Relaxed structures: WMo2Si6

The outermost plane of Mo on both faces of a (001) film of WMo2Si6 was replaced by Ti, Nb or Ta. The film has 18 atoms in its cell. They relaxed, at the in-plane lattice that an earlier step gave it.

A (001) film of WMo2Si6, about 10 Å thick ({100} on the underlying tetragonal axes), relaxed in PBEsol (VASP):
18
Lattice="3.1955 0 0 0 7.8206 0 0 0 20.9993" pbc="T T F"
Mo 0 0 6.644
Si 0 2.534 6.559
Si 0 5.287 6.559
Si 1.598 1.29 8.081
W 1.598 3.91 8.117
Si 1.598 6.531 8.081
Mo 0 0 9.732
Si 0 2.603 9.693
Si 0 5.218 9.693
Si 1.598 1.308 11.306
Mo 1.598 3.91 11.268
Si 1.598 6.513 11.306
W 0 0 12.882
Si 0 2.621 12.918
Si 0 5.2 12.918
Si 1.598 1.376 14.44
Mo 1.598 3.91 14.355
Si 1.598 6.444 14.44

A (001) film of WMo2Si6, about 10 Å thick ({100} on the underlying tetragonal axes), with Ti for the outermost Mo, spin-polarized, relaxed in PBEsol (VASP):
18
Lattice="3.1955 0 0 0 7.8206 0 0 0 20.8814" pbc="T T F"
Ti 0 0 6.429
Si 0 2.648 6.472
Si 0 5.172 6.472
Si 1.598 1.308 8.007
Si 1.598 6.513 8.007
W 1.598 3.91 8.108
Mo 0 0 9.626
Si 0 2.6 9.652
Si 0 5.22 9.652
Si 1.598 1.31 11.229
Si 1.598 6.511 11.229
Mo 1.598 3.91 11.255
W 0 0 12.773
Si 0 2.602 12.874
Si 0 5.218 12.874
Si 1.598 1.262 14.41
Si 1.598 6.559 14.41
Ti 1.598 3.91 14.452

A (001) film of WMo2Si6, about 10 Å thick ({100} on the underlying tetragonal axes), with Nb for the outermost Mo, relaxed in PBEsol (VASP):
18
Lattice="3.1955 0 0 0 7.8206 0 0 0 20.8814" pbc="T T F"
Nb 0 0 6.419
Si 0 2.626 6.459
Si 0 5.195 6.459
Si 1.598 1.321 8.017
Si 1.598 6.5 8.017
W 1.598 3.91 8.096
Mo 0 0 9.636
Si 0 2.601 9.645
Si 0 5.219 9.645
Si 1.598 1.309 11.236
Mo 1.598 3.91 11.245
Si 1.598 6.512 11.236
W 0 0 12.785
Si 0 2.59 12.864
Si 0 5.231 12.864
Si 1.598 1.284 14.422
Si 1.598 6.536 14.422
Nb 1.598 3.91 14.463

A (001) film of WMo2Si6, about 10 Å thick ({100} on the underlying tetragonal axes), with Ta for the outermost Mo, relaxed in PBEsol (VASP):
18
Lattice="3.1955 0 0 0 7.8206 0 0 0 20.8814" pbc="T T F"
Ta 0 0 6.43
Si 0 2.617 6.456
Si 0 5.203 6.456
Si 1.598 1.327 8.021
Si 1.598 6.493 8.021
W 1.598 3.91 8.089
Mo 0 0 9.634
Si 0 2.603 9.645
Si 0 5.218 9.645
Si 1.598 1.307 11.237
Mo 1.598 3.91 11.247
Si 1.598 6.513 11.237
W 0 0 12.792
Si 0 2.583 12.86
Si 0 5.238 12.86
Si 1.598 1.293 14.425
Si 1.598 6.527 14.425
Ta 1.598 3.91 14.452
